Computed properties of Al4NbC5 (I4/m)

Al4NbC5 was modelled from Hf4NbC5 (I4/m) by replacing Hf by Al.

Method
We optimised the atoms and lattice with plane-wave r2SCAN in our DFT code, keeping the symmetry. For comparison we relaxed it with the hybrid HSE06 (our DFT code) and PBEsol (our DFT code).

Computing times, on virtual CPUs of a shared Intel Xeon server
Method | k-points | One run
r2SCAN (our DFT code) | 8×8×8 | 54 s on 1 CPU
PBEsol (our DFT code) | 8×8×8 | 35 s on 1 CPU
r2SCAN+SOC (our DFT code) | 8×8×8 | 2.1 min on 1 CPU
HSE06 (our DFT code) | 8×8×8 | 78 s on 4 CPUs
PBEsol+DMFT (w2dynamics) | 10×10×10 | not given
One run is the wall time to compute the 10-atom cell from scratch, at fixed geometry with those k-points, plus any analysis of its bands, orbitals and charges, which differs between methods. DMFT's k-points and times are for primitive cells, which can have fewer atoms, and one run covers its bands and all the iterations of its loop.

The formation energy's elemental references include diamond-cubic C. HSE06 tends to make a metal's bands too wide and its moments too large, so a GGA is often nearer to measurement. The density of states is a broadened average over interpolated bands, and can be 20% or more from the value at the Fermi level itself.

Structure
The crystal is tetragonal (I4/m). Its primitive cell in extended XYZ format, in Å:
10
Lattice="-3.3936 3.3936 2.1742 3.3936 -3.3936 2.1742 3.3936 3.3936 -2.1742" pbc="T T T"
C 0 0 2.174
C 4.731 0.683 0
C -1.337 2.71 2.174
C 0.683 2.056 0
C 2.71 1.337 2.174
Nb 0 0 0
Al 2.718 1.337 0
Al 0.676 2.057 2.174
Al 1.337 4.069 0
Al 2.057 -0.676 2.174

Properties
Property | Method and value
Formation energy (eV/atom) | r2SCAN gives 0.198, HSE06 gives 0.329, PBEsol gives 0.283
Volume per atom (Å³) | r2SCAN gives 10.02, HSE06 gives 9.95, PBEsol gives 9.94
Density of states at E_F (states/eV per atom) | r2SCAN gives 0.50, HSE06 gives 0.41, PBEsol gives 0.52

It has no band gap in r2SCAN, and the states at the Fermi level are mainly C p. It has none in HSE06 either. RPA@r2SCAN in the program VASP has no result, as it didn't converge within the allowed steps. Dynamical mean-field theory (PBEsol+DMFT in w2dynamics; U = 3 eV and J = 0.48 eV on Nb d) describes the paramagnet at 600 K. Such results depend on U and J. The paramagnet is a Fermi liquid. It has a mass enhancement of 1.0 and no large unscreened d moment.

Stability
At 0 K, the machine-learned potential SevenNet-l3i5 finds it unstable, with imaginary vibration in a supercell of 80 atoms (down to 222i cm⁻¹). In r2SCAN it is unstable against its elements.